Relaxed structures: RbSnBr3

Biaxial strain was applied to RbSnBr3 in the (111) plane. Positive strain is tensile. Indices refer to the conventional cell of the ordered crystal (Pm-3m). The atoms and the rest of the lattice relaxed, so that the only stress is the imposed one.

RbSnBr3 (Pm-3m), unstable to distortion according to a learned potential, relaxed in PBE (GPAW):
{"group": "Pm-3m", "cell": {"a": 5.879}, "sites": [["Br", "3c", 0, 0.5, 0.5], ["Rb", "1a", 0, 0, 0], ["Sn", "1b", 0.5, 0.5, 0.5]]}

RbSnBr3 (Pm-3m), -1% biaxial strain in the (111) plane, relaxed in PBE (GPAW):
{"group": "R-3m", "cell": {"a": 8.232, "c": 10.322}, "sites": [["Br", "9e", 0, 0.5, 0], ["Rb", "3a", 0, 0, 0], ["Sn", "3b", 0, 0, 0.5]]}

RbSnBr3 (Pm-3m), -0.5% biaxial strain in the (111) plane, relaxed in PBE (GPAW):
{"group": "R-3m", "cell": {"a": 8.273, "c": 10.253}, "sites": [["Br", "9e", 0, 0.5, 0], ["Rb", "3a", 0, 0, 0], ["Sn", "3b", 0, 0, 0.5]]}

RbSnBr3 (Pm-3m), +0.5% biaxial strain in the (111) plane, relaxed in PBE (GPAW):
{"group": "C2/m", "cell": {"a": 8.291, "b": 8.357, "c": 5.886, "beta": 90.63}, "sites": [["Br", "2b", 0, 0.5, 0], ["Br", "4f", 0.25, 0.25, 0.5], ["Rb", "2a", 0, 0, 0], ["Sn", "2d", 0, 0.5, 0.5]]}

RbSnBr3 (Pm-3m), +1% biaxial strain in the (111) plane, relaxed in PBE (GPAW):
{"group": "C2/m", "cell": {"a": 8.269, "b": 8.398, "c": 5.893, "beta": 91.26}, "sites": [["Br", "2b", 0, 0.5, 0], ["Br", "4f", 0.25, 0.25, 0.5], ["Rb", "2a", 0, 0, 0], ["Sn", "2d", 0, 0.5, 0.5]]}

RbSnBr3 (Pm-3m), +1% biaxial strain in the (111) plane, other dimensions held, relaxed in PBE (GPAW):
{"group": "C2/m", "cell": {"a": 8.342, "b": 8.398, "c": 5.919, "beta": 90.53}, "sites": [["Br", "2b", 0, 0.5, 0], ["Br", "4f", 0.25, 0.25, 0.5], ["Rb", "2a", 0, 0, 0], ["Sn", "2d", 0, 0.5, 0.5]]}
